Relaxed structures: Pt3TiTeSe7

In Pt3TiTeSe7, every Pt atom was replaced by Pd or Sn. Each began in the structure of Pt3TiTeSe7, and the atoms and the lattice relaxed within its symmetry.

Pd3TiTeSe7 (Cm), relaxed in rev-vdW-DF2 (VASP):
{"group": "Cm", "cell": {"a": 10.773, "b": 7.456, "c": 8.248, "beta": 129.31}, "sites": [["Pd", "2a", 0.0068, 0.5, 0.0087], ["Pd", "4b", 0.2569, 0.2575, 0.5149], ["Se", "2a", 0.1766, 0.5, 0.6578], ["Se", "2a", 0.2161, 0, 0.678], ["Se", "2a", 0.2976, 0.5, 0.3381], ["Se", "4b", 0.0566, 0.2505, 0.841], ["Se", "4b", 0.4651, 0.2562, 0.1762], ["Te", "2a", 0.286, 0, 0.3176], ["Ti", "2a", 0.4597, 0.5, 0.9357]]}

Sn3TiTeSe7 (Cm), relaxed in rev-vdW-DF2 (VASP):
{"group": "Cm", "cell": {"a": 11.954, "b": 7.71, "c": 8.958, "beta": 131.25}, "sites": [["Se", "2a", 0.2012, 0, 0.6749], ["Se", "2a", 0.2026, 0.5, 0.6732], ["Se", "2a", 0.301, 0.5, 0.3373], ["Se", "4b", 0.0504, 0.2364, 0.8462], ["Se", "4b", 0.4544, 0.2711, 0.1637], ["Sn", "2a", 0.4997, 0, 0.0096], ["Sn", "4b", 0.255, 0.2472, 0.506], ["Te", "2a", 0.2985, 0, 0.3032], ["Ti", "2a", 0.4775, 0.5, 0.9699]]}

Pd3TiTeSe7 (Cm), held on the lattice of Pt3TiTeSe7, relaxed in r2SCAN+D3(BJ) (VASP):
{"group": "Cm", "cell": {"a": 11.618, "b": 7.39, "c": 8.436, "beta": 131.54}, "sites": [["Pd", "2a", 0.4951, 0, 0.9945], ["Pd", "4b", 0.2446, 0.2431, 0.4881], ["Se", "2a", 0.216, 0, 0.666], ["Se", "2a", 0.275, 0.5, 0.3245], ["Se", "2a", 0.3097, 0, 0.3325], ["Se", "4b", 0.0245, 0.248, 0.8205], ["Se", "4b", 0.4568, 0.2486, 0.1652], ["Te", "2a", 0.216, 0.5, 0.6773], ["Ti", "2a", 0.0365, 0, 0.0575]]}

Pd3TiTeSe7 (Cm), held on the lattice of Pt3TiTeSe7, relaxed in rev-vdW-DF2 (VASP):
{"group": "Cm", "cell": {"a": 11.177, "b": 7.467, "c": 8.336, "beta": 130.2}, "sites": [["Pd", "2a", 0.494, 0, 0.9924], ["Pd", "4b", 0.2434, 0.2425, 0.4856], ["Se", "2a", 0.2086, 0, 0.6638], ["Se", "2a", 0.2796, 0.5, 0.3222], ["Se", "2a", 0.3181, 0, 0.3379], ["Se", "4b", 0.0299, 0.2449, 0.822], ["Se", "4b", 0.4491, 0.2491, 0.1617], ["Te", "2a", 0.2155, 0.5, 0.6813], ["Ti", "2a", 0.0395, 0, 0.0638]]}
